Relaxed structures: UBi2O6

Biaxial strain was applied to UBi2O6 in the (0001) plane. Positive strain is tensile. The atoms and the rest of the lattice relaxed, so that the only stress is the imposed one.

UBi2O6 (P-3m1), +0.5% biaxial strain in the (0001) plane, relaxed in r2SCAN:
{"group": "P-3m1", "cell": {"a": 3.92, "c": 9.437}, "sites": [["Bi", "2d", "1/3", "2/3", 0.3409], ["O", "2c", 0, 0, 0.2102], ["O", "2d", "1/3", "2/3", 0.0525], ["O", "2d", "1/3", "2/3", 0.5852], ["U", "1a", 0, 0, 0]]}

UBi2O6 (P-3m1), +0.5% biaxial strain in the (0001) plane, relaxed in PBEsol:
{"group": "P-3m1", "cell": {"a": 3.899, "c": 9.414}, "sites": [["Bi", "2d", "1/3", "2/3", 0.66], ["O", "2c", 0, 0, 0.2109], ["O", "2d", "1/3", "2/3", 0.4145], ["O", "2d", "1/3", "2/3", 0.9473], ["U", "1a", 0, 0, 0]]}

UBi2O6 (P-3m1), +0.5% biaxial strain in the (0001) plane, relaxed in PBEsol+SOC:
{"group": "P-3m1", "cell": {"a": 3.897, "c": 9.442}, "sites": [["Bi", "2d", "1/3", "2/3", 0.3399], ["O", "2c", 0, 0, 0.2102], ["O", "2d", "1/3", "2/3", 0.0511], ["O", "2d", "1/3", "2/3", 0.5843], ["U", "1a", 0, 0, 0]]}

UBi2O6 (P-3m1), +1.5% biaxial strain in the (0001) plane, relaxed in r2SCAN:
{"group": "P-3m1", "cell": {"a": 3.959, "c": 9.342}, "sites": [["Bi", "2d", "1/3", "2/3", 0.3409], ["O", "2c", 0, 0, 0.2113], ["O", "2d", "1/3", "2/3", 0.0517], ["O", "2d", "1/3", "2/3", 0.5866], ["U", "1a", 0, 0, 0]]}

UBi2O6 (P-3m1), +1.5% biaxial strain in the (0001) plane, relaxed in PBEsol:
{"group": "P-3m1", "cell": {"a": 3.938, "c": 9.317}, "sites": [["Bi", "2d", "1/3", "2/3", 0.34], ["O", "2c", 0, 0, 0.212], ["O", "2d", "1/3", "2/3", 0.0518], ["O", "2d", "1/3", "2/3", 0.587], ["U", "1a", 0, 0, 0]]}

UBi2O6 (P-3m1), +1.5% biaxial strain in the (0001) plane, relaxed in PBEsol+SOC:
{"group": "P-3m1", "cell": {"a": 3.935, "c": 9.345}, "sites": [["Bi", "2d", "1/3", "2/3", 0.3399], ["O", "2c", 0, 0, 0.2114], ["O", "2d", "1/3", "2/3", 0.0502], ["O", "2d", "1/3", "2/3", 0.5857], ["U", "1a", 0, 0, 0]]}

UBi2O6 (P-3m1), +1.5% biaxial strain in the (0001) plane, other dimensions held, relaxed in r2SCAN:
{"group": "P-3m1", "cell": {"a": 3.959, "c": 9.486}, "sites": [["Bi", "2d", "1/3", "2/3", 0.3413], ["O", "2c", 0, 0, 0.2094], ["O", "2d", "1/3", "2/3", 0.0512], ["O", "2d", "1/3", "2/3", 0.5852], ["U", "1a", 0, 0, 0]]}

UBi2O6 (P-3m1), +1.5% biaxial strain in the (0001) plane, other dimensions held, relaxed in PBEsol:
{"group": "P-3m1", "cell": {"a": 3.938, "c": 9.464}, "sites": [["Bi", "2d", "1/3", "2/3", 0.3404], ["O", "2c", 0, 0, 0.21], ["O", "2d", "1/3", "2/3", 0.0513], ["O", "2d", "1/3", "2/3", 0.5856], ["U", "1a", 0, 0, 0]]}

UBi2O6 (P-3m1), +1.5% biaxial strain in the (0001) plane, other dimensions held, relaxed in PBEsol+SOC:
{"group": "P-3m1", "cell": {"a": 3.935, "c": 9.491}, "sites": [["Bi", "2d", "1/3", "2/3", 0.3403], ["O", "2c", 0, 0, 0.2093], ["O", "2d", "1/3", "2/3", 0.0496], ["O", "2d", "1/3", "2/3", 0.5843], ["U", "1a", 0, 0, 0]]}
